In2HfSiO7 (Cm)

This crystal was modelled from In2Hf2O7 (C2/m; itself made from In2Ge2O7 by substitution) by replacing 50% of the Hf by Si in an ordered pattern.

PBEsol: plane-wave DFT (VASP), gave the structure
HSE06@PBE: hybrid DFT (GPAW), at the PBEsol geometry
MACE-MPA-0+D3(BJ): machine-learned potential, relaxed for itself

Computing times, on virtual CPUs of a shared server
Method | k-points | One run
PBEsol (VASP) | 5×5×5 | not given
HSE06@PBE (GPAW) | 3×3×3 | 2.2 min on 4 CPUs
MACE-MPA-0+D3(BJ) | n/a | under 1 s on 1 CPU
One run is the wall time to compute the 11-atom cell from scratch, at fixed geometry with those k-points, plus any analysis of its bands, orbitals and charges, which differs between methods.

The crystal is monoclinic (Cm). Its primitive cell in POSCAR format:
In2HfSiO7
1.0
3.2987 -4.4071 0.0189
3.2987 4.4071 0.0189
-1.0206 0 5.1096
O In Si Hf
7 2 1 1
Direct
0.4311 0.0606 0.1984
0.9213 0.6104 0.7685
0.6104 0.9213 0.7685
0.0606 0.4311 0.1984
0.9778 0.9778 0.469
0.3935 0.3935 0.7833
0.5742 0.5742 0.3332
0.3057 0.698 0.9908
0.698 0.3057 0.9908
0.7689 0.7689 0.5886
0.2586 0.2586 0.4104

Hf has 5 O at 1.93 to 2.19 Å; In has 6 O at 2.05 to 2.47 Å; Si has 4 O at 1.62 to 1.66 Å.

At 0 K, MACE-MPA-0+D3(BJ) finds no imaginary vibration in a supercell of 22 atoms.

Band gap (eV): PBEsol gives 2.72, HSE06@PBE gives 4.40
Formation energy (eV/atom): PBEsol gives −2.465, MACE-MPA-0+D3(BJ) gives −2.584
Volume per atom (Å³): PBEsol gives 13.52, MACE-MPA-0+D3(BJ) gives 13.77
Bulk modulus (GPa): MACE-MPA-0+D3(BJ) gives 111
Harmonic-mean electron mass (m_e): PBEsol gives 0.408

In PBEsol the gap is direct; the valence edge is mainly O p; the conduction edge is mainly In s and O s.